Relaxed structures: SnPtS3Se

In SnPtS3Se, one Sn atom in 4 was replaced by Ti, V or Ga. All runs used one cell of 24 atoms, in which the atoms and the lattice relaxed.

Ti substituting for Sn in SnPtS3Se (Pm), 1 in 4, relaxed in PBE+D3(BJ) (VASP):
24
Lattice="-5.3421 0 -6.177 5.4226 0 -6.2496 5.3824 -7.2996 -0.0363" pbc="T T T"
Ti 0.084 0 -12.043
S 1.492 -1.772 -11.347
S 4.131 -3.631 -10.31
S -1.425 0 -10.294
Pt 5.406 -5.499 -9.453
Pt 0.024 -1.801 -9.417
Se 1.468 -3.607 -8.445
Se 1.448 0 -8.435
S 4.005 -5.477 -7.505
S -1.378 -1.823 -7.469
S 4.129 -1.688 -7.323
Sn 5.361 -3.65 -6.271
Sn -0.021 -3.649 -6.235
Sn 0.005 0 -6.197
S 1.452 -5.528 -5.134
S 6.775 -5.473 -5.086
S 1.393 -1.827 -5.05
S 4.091 -3.669 -4.097
S -1.272 0 -3.993
Pt 5.399 -5.488 -3.13
Pt 0.016 -1.811 -3.093
Se 1.428 -3.692 -2.231
Se 1.348 0 -1.99
S 4.089 -5.612 -1.11

V substituting for Sn in SnPtS3Se (Pm), 1 in 4, spin-polarized, relaxed in PBE+D3(BJ) (VASP):
24
Lattice="-5.196 0 -6.2585 5.2411 0 -6.3055 5.2185 -7.3241 -0.0235" pbc="T T T"
S 1.333 -1.69 -11.459
S -1.276 0 -10.473
S 3.951 -3.639 -10.39
Pt 5.205 -5.493 -9.492
Pt -0.014 -1.831 -9.469
Se 1.438 -3.635 -8.513
Se 1.396 0 -8.518
S 3.838 -5.468 -7.516
S -1.38 -1.856 -7.493
S 3.946 -1.699 -7.423
Sn 5.246 -3.639 -6.272
Sn -0.02 0 -6.263
Sn 0.028 -3.685 -6.249
V 5.08 0 -6.208
S 1.31 -5.634 -5.177
S 6.611 -5.501 -5.114
S 1.392 -1.823 -5.09
S 3.928 -3.685 -4.108
S -1.263 0 -4.041
Pt 5.237 -5.509 -3.165
Pt 0.019 -1.815 -3.142
Se 1.416 -3.69 -2.231
Se 1.38 0 -2.057
S 3.923 -5.625 -1.141

Ga substituting for Sn in SnPtS3Se (Pm), 1 in 4, relaxed in PBE+D3(BJ) (VASP):
24
Lattice="-5.0804 0 -6.2611 5.1901 0 -6.3611 5.1353 -7.3685 -0.05" pbc="T T T"
Ga 0.082 0 -12.574
S 1.411 -1.774 -11.462
S 3.922 -3.675 -10.453
S -1.187 0 -10.485
Pt 5.182 -5.537 -9.557
Pt 0.047 -1.831 -9.507
Se 1.454 0 -8.55
Se 1.463 -3.668 -8.537
S 3.817 -5.525 -7.58
S -1.318 -1.843 -7.53
S 3.853 -1.777 -7.536
Sn 0.029 -3.726 -6.283
Sn 5.164 -3.642 -6.333
Sn 0.035 0 -6.28
S 1.357 -5.595 -5.151
S 6.531 -5.519 -5.153
S 1.396 -1.849 -5.103
S 3.867 -3.694 -4.141
S -1.253 0 -4.078
Pt 5.148 -5.533 -3.205
Pt 0.013 -1.836 -3.155
Se 1.408 -3.701 -2.226
Se 1.37 0 -2.126
S 3.799 -5.592 -1.224
